Relaxed structures: Ru2Ni2CuAl5

A uniaxial stress strained Ru2Ni2CuAl5 along [001]. Positive strain is tensile. Indices refer to the conventional cell of the ordered crystal (P2/m). The atoms and the rest of the lattice relaxed, so that the only stress is the imposed one.

Ru2Ni2CuAl5 (P2/m), -2.4% uniaxial strain along [001], relaxed in PBEsol (Quantum ESPRESSO) (doubtful):
{"group": "P2/m", "cell": {"a": 6.387, "b": 3.051, "c": 6.395, "beta": 92.1}, "sites": [["Al", "1c", 0, 0, 0.5], ["Al", "2m", 0.1915, 0, 0.9031], ["Al", "2m", 0.3921, 0, 0.3055], ["Cu", "1e", 0.5, 0.5, 0], ["Ni", "2n", 0.099, 0.5, 0.1943], ["Ru", "2n", 0.2968, 0.5, 0.609]]}

Ru2Ni2CuAl5 (P2/m), -1.2% uniaxial strain along [001], relaxed in PBEsol (Quantum ESPRESSO) (doubtful):
{"group": "P2/m", "cell": {"a": 6.383, "b": 3.031, "c": 6.466, "beta": 92.38}, "sites": [["Al", "1d", 0.5, 0, 0], ["Al", "2m", 0.0963, 0, 0.8087], ["Al", "2m", 0.306, 0, 0.3918], ["Cu", "1f", 0, 0.5, 0.5], ["Ni", "2n", 0.1952, 0.5, 0.0978], ["Ru", "2n", 0.3905, 0.5, 0.7026]]}

Ru2Ni2CuAl5 (P2/m), +1.2% uniaxial strain along [001], relaxed in PBEsol (Quantum ESPRESSO) (doubtful):
{"group": "P2/m", "cell": {"a": 6.362, "b": 2.998, "c": 6.623, "beta": 92.99}, "sites": [["Al", "1d", 0.5, 0, 0], ["Al", "2m", 0.0954, 0, 0.8091], ["Al", "2m", 0.307, 0, 0.3914], ["Cu", "1f", 0, 0.5, 0.5], ["Ni", "2n", 0.1968, 0.5, 0.0959], ["Ru", "2n", 0.3895, 0.5, 0.7017]]}

Ru2Ni2CuAl5 (P2/m), +2.4% uniaxial strain along [001], relaxed in PBEsol (Quantum ESPRESSO) (doubtful):
{"group": "P2/m", "cell": {"a": 6.353, "b": 2.981, "c": 6.701, "beta": 93.3}, "sites": [["Al", "1d", 0.5, 0, 0], ["Al", "2m", 0.095, 0, 0.8094], ["Al", "2m", 0.3074, 0, 0.3912], ["Cu", "1f", 0, 0.5, 0.5], ["Ni", "2n", 0.1974, 0.5, 0.0952], ["Ru", "2n", 0.389, 0.5, 0.7012]]}

Ru2Ni2CuAl5 (P2/m), +2.4% uniaxial strain along [001], other dimensions held, relaxed in PBEsol (Quantum ESPRESSO) (doubtful):
{"group": "P2/m", "cell": {"a": 6.372, "b": 3.014, "c": 6.701, "beta": 92.75}, "sites": [["Al", "1d", 0.5, 0, 0], ["Al", "2m", 0.0955, 0, 0.8096], ["Al", "2m", 0.3075, 0, 0.3919], ["Cu", "1f", 0, 0.5, 0.5], ["Ni", "2n", 0.1971, 0.5, 0.0957], ["Ru", "2n", 0.3894, 0.5, 0.7017]]}
